Computed properties of C14H18Br2At2N2 (P-1)

This crystal was derived from C14H18Br2I2N2 (P-1) by replacing I by At. The last r2SCAN run on this cell left a force of 0.14 eV/Å, so it isn't at rest in the electronic state that this run found.

How was it computed?
The geometry is from r2SCAN (our DFT code, 620 eV cutoff) under symmetry constraints. Single-point runs followed with the hybrid HSE06 (VASP).

Computing times, on virtual CPUs of a shared AMD EPYC server
Method | k-points | One run
r2SCAN (our DFT code) | 3×3×3 | 1.8 min on 2 CPUs
r2SCAN (VASP) | 3×3×3 | not given
r2SCAN+D4 (our DFT code) | 3×3×3 | 55 s on 2 CPUs
v2-sregTM (VASP) | 3×3×3 | not given
PBE0+SOC (our DFT code) | 2×2×2 | 7.7 min on 8 CPUs
HSE06 (VASP) | 2×2×2 | not given
One run is the wall time to compute the 38-atom cell from scratch, at fixed geometry with those k-points, plus any analysis of its bands, orbitals and charges, which differs between methods. Semilocal runs correct the energies, forces and stresses of HSE06 (VASP) for a coarse k-mesh, and a single run's time leaves them out.

The formation energy's elemental references include the Br2 molecule and diamond-cubic C. Spin-orbit coupling splits the 6p bands of At by 2 eV or more, so the gaps, masses and densities of states of a method without it are rough. The HSE06 k-mesh is coarse, which can put its gap about 0.05 eV off.

What does the calculation predict?
Property | r2SCAN | HSE06
Band gap (eV) | 2.68 | 3.42
Formation energy (eV/atom) | −0.182 | n/a
Volume per atom (Å³) | 13.28 | n/a

In r2SCAN the gap is nearly direct; the valence edge is mainly At p and Br p; the conduction edge is mainly At p and Br p. In VASP, r2SCAN gives a volume per atom of 13.01 Å³. Local-orbital LDA in the program CP2K disagrees on the volume per atom, giving 11.50 Å³.

What is known of its stability?
At 0 K, PBEsol in our DFT code finds no imaginary vibration at the zone centre.

Where are the atoms?
The crystal is triclinic, P-1 (No. 2), with a = 7.714 Å, b = 8.409 Å, c = 8.797 Å, α = 100.1°, β = 100.2°, γ = 111.4°. Its sites are H 2i (0.486, 0.214, 0.216), 2i (0.289, 0.075, 0.048), 2i (0.249, 0.137, 0.239), 2i (0.205, 0.210, 0.863), 2i (0.162, 0.472, 0.792), 2i (0.242, 0.739, 0.012), 2i (0.299, 0.749, 0.418), 2i (0.657, 0.117, 0.718), 2i (0.468, 0.155, 0.609); C 2i (0.336, 0.182, 0.156), 2i (0.310, 0.337, 0.113), 2i (0.760, 0.670, 0.045), 2i (0.784, 0.525, 0.084), 2i (0.262, 0.624, 0.038), 2i (0.332, 0.627, 0.196), 2i (0.379, 0.785, 0.329); N 2i (0.357, 0.485, 0.230); Br 2i (0.869, 0.175, 0.296); At 1h (1/2, 1/2, 1/2), 1b (0, 0, 1/2).